Relaxed structures: CsKScInCl6

In CsKScInCl6, every Sc atom was replaced by Ga, Y or Lu. Each began in the structure of CsKScInCl6, and the atoms and the lattice relaxed within its symmetry.

CsKScInCl6 (R3), relaxed in r2SCAN (our DFT code):
{"group": "R3", "cell": {"a": 7.876, "c": 17.872}, "sites": [["Cl", "9b", 0.0479, 0.4574, 0.751], ["Cl", "9b", 0.0991, 0.7146, 0.5888], ["Cs", "3a", 0, 0, 0.748], ["In", "3a", 0, 0, 0.5026], ["K", "3a", 0, 0, 0.2292], ["Sc", "3a", 0, 0, 0.0009]]}

CsKScInCl6 (R3), relaxed in PBEsol (our DFT code):
{"group": "R3", "cell": {"a": 7.772, "c": 17.74}, "sites": [["Cl", "9b", 0.0465, 0.456, 0.7508], ["Cl", "9b", 0.0982, 0.7158, 0.5887], ["Cs", "3a", 0, 0, 0.75], ["In", "3a", 0, 0, 0.5029], ["K", "3a", 0, 0, 0.2279], ["Sc", "3a", 0, 0, 0.0008]]}

CsKScInCl6 (R3), relaxed in optB88-vdW (CP2K):
{"group": "R3", "cell": {"a": 7.867, "c": 17.593}, "sites": [["Cl", "9b", 0.0489, 0.4543, 0.7513], ["Cl", "9b", 0.095, 0.7093, 0.5875], ["Cs", "3a", 0, 0, 0.7464], ["In", "3a", 0, 0, 0.5027], ["K", "3a", 0, 0, 0.2337], ["Sc", "3a", 0, 0, 0.0006]]}

CsKGaInCl6 (R3), relaxed in PBEsol (our DFT code):
{"group": "R3", "cell": {"a": 7.582, "c": 17.64}, "sites": [["Cl", "9b", 0.0442, 0.4722, 0.7477], ["Cl", "9b", 0.1212, 0.7423, 0.5912], ["Cs", "3a", 0, 0, 0.7493], ["Ga", "3a", 0, 0, 0.0011], ["In", "3a", 0, 0, 0.5014], ["K", "3a", 0, 0, 0.2315]]}

CsKGaInCl6 (R3), relaxed in optB88-vdW (CP2K):
{"group": "R3", "cell": {"a": 7.702, "c": 17.555}, "sites": [["Cl", "9b", 0.0465, 0.4663, 0.7487], ["Cl", "9b", 0.1118, 0.729, 0.5895], ["Cs", "3a", 0, 0, 0.7472], ["Ga", "3a", 0, 0, 0.0011], ["In", "3a", 0, 0, 0.5013], ["K", "3a", 0, 0, 0.2358]]}

CsKYInCl6 (R3), relaxed in PBEsol (our DFT code):
{"group": "R3", "cell": {"a": 7.925, "c": 18.277}, "sites": [["Cl", "9b", 0.0416, 0.4451, 0.7537], ["Cl", "9b", 0.0818, 0.7053, 0.5861], ["Cs", "3a", 0, 0, 0.7541], ["In", "3a", 0, 0, 0.5035], ["K", "3a", 0, 0, 0.223], ["Y", "3a", 0, 0, 0]]}

CsKYInCl6 (R3), relaxed in optB88-vdW (CP2K):
{"group": "R3", "cell": {"a": 8.035, "c": 17.938}, "sites": [["Cl", "9b", 0.0444, 0.4426, 0.755], ["Cl", "9b", 0.0791, 0.7008, 0.5853], ["Cs", "3a", 0, 0, 0.7464], ["In", "3a", 0, 0, 0.5027], ["K", "3a", 0, 0, 0.2303], ["Y", "3a", 0, 0, 0.9999]]}

CsKLuInCl6 (R3), relaxed in PBEsol (our DFT code):
{"group": "R3", "cell": {"a": 7.884, "c": 18.058}, "sites": [["Cl", "9b", 0.0439, 0.4481, 0.7528], ["Cl", "9b", 0.0873, 0.7081, 0.587], ["Cs", "3a", 0, 0, 0.7522], ["In", "3a", 0, 0, 0.5033], ["K", "3a", 0, 0, 0.2249], ["Lu", "3a", 0, 0, 0.0003]]}

CsKLuInCl6 (R3), relaxed in optB88-vdW (CP2K):
{"group": "R3", "cell": {"a": 7.984, "c": 17.869}, "sites": [["Cl", "9b", 0.0451, 0.4458, 0.7536], ["Cl", "9b", 0.0848, 0.7024, 0.5859], ["Cs", "3a", 0, 0, 0.7465], ["In", "3a", 0, 0, 0.5032], ["K", "3a", 0, 0, 0.2304], ["Lu", "3a", 0, 0, 0.0011]]}

CsKLuInCl6 (R3), held on the lattice of CsKScInCl6, relaxed in r2SCAN (our DFT code):
{"group": "R3", "cell": {"a": 7.875, "c": 17.873}, "sites": [["Cl", "9b", 0.0418, 0.4478, 0.7536], ["Cl", "9b", 0.0846, 0.7044, 0.5862], ["Cs", "3a", 0, 0, 0.7463], ["In", "3a", 0, 0, 0.5045], ["K", "3a", 0, 0, 0.2295], ["Lu", "3a", 0, 0, 0.0006]]}

CsKLuInCl6 (R3), held on the lattice of CsKScInCl6, relaxed in PBEsol (our DFT code):
{"group": "R3", "cell": {"a": 7.772, "c": 17.74}, "sites": [["Cl", "9b", 0.0406, 0.446, 0.7535], ["Cl", "9b", 0.0835, 0.7057, 0.5861], ["Cs", "3a", 0, 0, 0.7479], ["In", "3a", 0, 0, 0.5045], ["K", "3a", 0, 0, 0.2284], ["Lu", "3a", 0, 0, 0.0004]]}

CsKLuInCl6 (R3), held on the lattice of CsKScInCl6, relaxed in optB88-vdW (CP2K):
{"group": "R3", "cell": {"a": 7.867, "c": 17.595}, "sites": [["Cl", "9b", 0.0411, 0.4443, 0.754], ["Cl", "9b", 0.082, 0.7001, 0.5846], ["Cs", "3a", 0, 0, 0.744], ["In", "3a", 0, 0, 0.5052], ["K", "3a", 0, 0, 0.2338], ["Lu", "3a", 0, 0, 0.0012]]}
